Relaxed structures: ThTi2O6

Films of ThTi2O6 with (010) faces were cut to different thicknesses. Each has the bulk's composition, and bare surfaces. The in-plane lattice was held at the bulk's, and all atoms relaxed.

The (010) surface of ThTi2O6 (C2/m), 3.8 Å film, relaxed in r2SCAN:
18
Lattice="8.9025 -0.0539 0 -1.7499 6.8288 0 0 0 14.9045" pbc="T T F"
O 7.418 0.034 6.003
O -0.265 6.741 6.003
O 5.95 2.592 6.568
O 1.202 4.183 6.568
Ti 5.838 0.543 6.701
O 3.856 1.123 6.677
O 3.297 5.652 6.677
Ti 1.315 6.232 6.701
Th 3.576 3.387 7.301
Th 0 0 7.603
O -0.279 2.265 8.228
Ti 6.641 2.79 8.204
Ti 0.512 3.985 8.204
O 7.432 4.51 8.228
O 6.528 0.741 8.337
O 0.624 6.034 8.337
O 5.061 3.3 8.902
O 2.091 3.475 8.902

The (010) surface of ThTi2O6 (C2/m), 3.8 Å film, relaxed in PBEsol:
18
Lattice="8.8142 0 0 -1.6914 6.8067 0 0 0 14.9045" pbc="T T F"
O 7.341 0.113 5.967
O -0.218 6.694 5.967
O 5.863 2.637 6.583
O 1.26 4.17 6.583
Ti 5.776 0.585 6.701
O 3.798 1.147 6.697
O 3.325 5.66 6.697
Ti 1.347 6.222 6.701
Th 3.561 3.403 7.327
Th 0 0 7.578
O -0.237 2.256 8.208
Ti 6.599 2.819 8.204
Ti 0.523 3.988 8.204
O 7.36 4.55 8.208
O 6.513 0.767 8.321
O 0.61 6.04 8.321
O 5.035 3.291 8.937
O 2.088 3.516 8.937

The (010) surface of ThTi2O6 (C2/m), 5.7 Å film, relaxed in r2SCAN:
27
Lattice="8.9025 -0.0539 0 -1.7499 6.8288 0 0 0 16.8091" pbc="T T F"
O 3.832 1.12 6.082
O 3.321 5.655 6.082
O 7.526 0.076 6.506
O -0.373 6.699 6.506
Ti 5.849 0.509 6.595
Th 3.576 3.387 6.583
Ti 1.303 6.266 6.595
O 5.936 2.542 6.691
O 1.217 4.233 6.691
Th 0 0 8.405
O 5.728 0.551 8.405
O -0.489 2.268 8.405
O 2.401 2.732 8.405
Ti 6.527 3.028 8.405
Ti 0.626 3.747 8.405
O 4.752 4.043 8.405
O 7.641 4.507 8.405
O 1.425 6.224 8.405
O 5.936 2.542 10.118
O 1.217 4.233 10.118
Ti 5.849 0.509 10.214
Th 3.576 3.387 10.226
Ti 1.303 6.266 10.214
O 7.526 0.076 10.303
O -0.373 6.699 10.303
O 3.832 1.12 10.727
O 3.321 5.655 10.727

The (010) surface of ThTi2O6 (C2/m), 5.7 Å film, relaxed in PBEsol:
27
Lattice="8.8142 0 0 -1.6914 6.8067 0 0 0 16.8091" pbc="T T F"
O 3.79 1.147 6.08
O 3.333 5.66 6.08
O 7.47 0.129 6.503
O -0.347 6.678 6.503
Ti 5.789 0.539 6.6
Th 3.561 3.403 6.592
Ti 1.334 6.267 6.6
O 5.877 2.569 6.7
O 1.246 4.238 6.7
Th 0 0 8.405
O 5.678 0.556 8.405
O -0.462 2.26 8.405
O 2.404 2.733 8.405
Ti 6.476 3.065 8.405
Ti 0.647 3.742 8.405
O 4.719 4.074 8.405
O 7.585 4.547 8.405
O 1.445 6.251 8.405
O 5.877 2.569 10.11
O 1.246 4.238 10.11
Ti 5.789 0.539 10.209
Th 3.561 3.403 10.218
Ti 1.334 6.267 10.209
O 7.47 0.129 10.306
O -0.347 6.678 10.306
O 3.79 1.147 10.729
O 3.333 5.66 10.729

The (010) surface of ThTi2O6 (C2/m), 7.6 Å film, relaxed in r2SCAN:
36
Lattice="8.9025 -0.0539 0 -1.7499 6.8288 0 0 0 18.7136" pbc="T T F"
O 7.469 0.112 6.274
O -0.316 6.663 6.274
O 3.837 1.098 6.371
O 3.315 5.676 6.371
O 5.934 2.605 6.599
O 1.219 4.17 6.599
Ti 5.823 0.595 6.671
Ti 1.33 6.18 6.671
Th 3.576 3.387 6.797
Th 0 0 8.015
O -0.414 2.272 8.254
Ti 6.538 2.977 8.327
Ti 0.615 3.798 8.327
O 7.566 4.503 8.254
O 6.08 0.815 8.453
O 1.072 5.96 8.453
O 2.314 2.976 8.595
O 4.839 3.799 8.595
O 1.262 0.412 10.119
O 5.89 6.363 10.119
O 6.399 2.519 10.26
O 0.754 4.256 10.26
Ti 5.941 0.357 10.387
Ti 1.212 6.418 10.387
O 3.99 1.116 10.459
O 3.163 5.659 10.459
Th 3.576 3.387 10.698
Th 0 0 11.916
Ti 6.656 2.738 12.043
Ti 0.497 4.037 12.043
O 6.545 0.728 12.115
O 0.608 6.047 12.115
O -0.261 2.289 12.342
O 7.413 4.486 12.342
O 5.01 3.222 12.44
O 2.143 3.553 12.44

The (010) surface of ThTi2O6 (C2/m), 7.6 Å film, relaxed in PBEsol:
36
Lattice="8.8142 0 0 -1.6914 6.8067 0 0 0 18.7136" pbc="T T F"
O 7.413 0.162 6.275
O -0.291 6.645 6.275
O 3.791 1.124 6.383
O 3.332 5.683 6.383
O 5.876 2.634 6.603
O 1.247 4.173 6.603
Ti 5.77 0.626 6.683
Ti 1.353 6.181 6.683
Th 3.561 3.403 6.798
Th 0 0 8.036
O -0.386 2.266 8.254
Ti 6.49 3.007 8.326
Ti 0.633 3.799 8.326
O 7.509 4.541 8.254
O 6.055 0.848 8.46
O 1.068 5.959 8.46
O 2.322 2.974 8.595
O 4.801 3.833 8.595
O 1.239 0.43 10.119
O 5.884 6.377 10.119
O 6.32 2.556 10.254
O 0.802 4.251 10.254
Ti 5.885 0.396 10.388
Ti 1.237 6.411 10.388
O 3.947 1.138 10.46
O 3.176 5.669 10.46
Th 3.561 3.403 10.677
Th 0 0 11.916
Ti 6.606 2.777 12.031
Ti 0.517 4.03 12.031
O 6.499 0.769 12.111
O 0.623 6.037 12.111
O -0.229 2.28 12.331
O 7.352 4.527 12.331
O 4.962 3.242 12.439
O 2.16 3.565 12.439
